Computed properties of Ag2CuGa2 (I4mm)

This crystal was derived from Ag2CuIn2 (Fmm2; itself made from In by substitution) by replacing In by Ga.

The DFT code relaxed the cell in r2SCAN, with the DFT code's soft PAW datasets, plane waves to 500 eV, Gaussian smearing of 0.1 eV. A copy was also relaxed with the hybrid HSE06 and PBEsol.

Computing times, on virtual CPUs of a shared AMD EPYC server
Method | k-points | One run
r2SCAN | 11×11×11 | 92 s on 1 CPU
PBEsol | 11×11×11 | 64 s on 1 CPU
r2SCAN+rVV10 | 11×11×11 | 4.1 min on 2 CPUs
HSE06 | 9×9×9 | 2.3 min on 8 CPUs
One run is the wall time to compute the 5-atom cell from scratch, at fixed geometry with those k-points, plus any analysis of its bands, orbitals and charges, which differs between methods.

HSE06 tends to make a metal's bands too wide and its moments too large, so a GGA is often nearer to measurement. The density of states is a broadened average over interpolated bands, and can be 20% or more from the value at the Fermi level itself.

The crystal is tetragonal (I4mm). Its primitive cell in JSON:
{"lattice_angstrom": [[2.3857, 2.3857, 0.0], [-2.3857, 2.3857, 0.0], [2.3857, 0.0, 6.9297]], "species": ["Cu", "Ag", "Ag", "Ga", "Ga"], "fractional": [[0.6096, 0.3904, 0.7808], [0.006, 0.994, 0.9879], [0.3959, 0.6041, 0.2081], [0.7969, 0.2031, 0.4062], [0.1915, 0.8085, 0.617]]}

Property | r2SCAN | HSE06 | PBEsol
Formation energy (eV/atom) | 0.037 | −0.010 | −0.023
Volume per atom (Å³) | 15.78 | 16.15 | 15.42
Density of states at E_F (states/eV per atom) | 0.29 | 0.28 | 0.30
Highest phonon at Γ (cm⁻¹) | n/a | n/a | 201

It has no band gap in r2SCAN. It has none in HSE06 either. The machine-learned potential SevenNet-l3i5 has no result, as it relaxes the parent to another structure.

At 0 K, PBEsol finds no imaginary vibration at the zone centre. In r2SCAN it is unstable against its elements.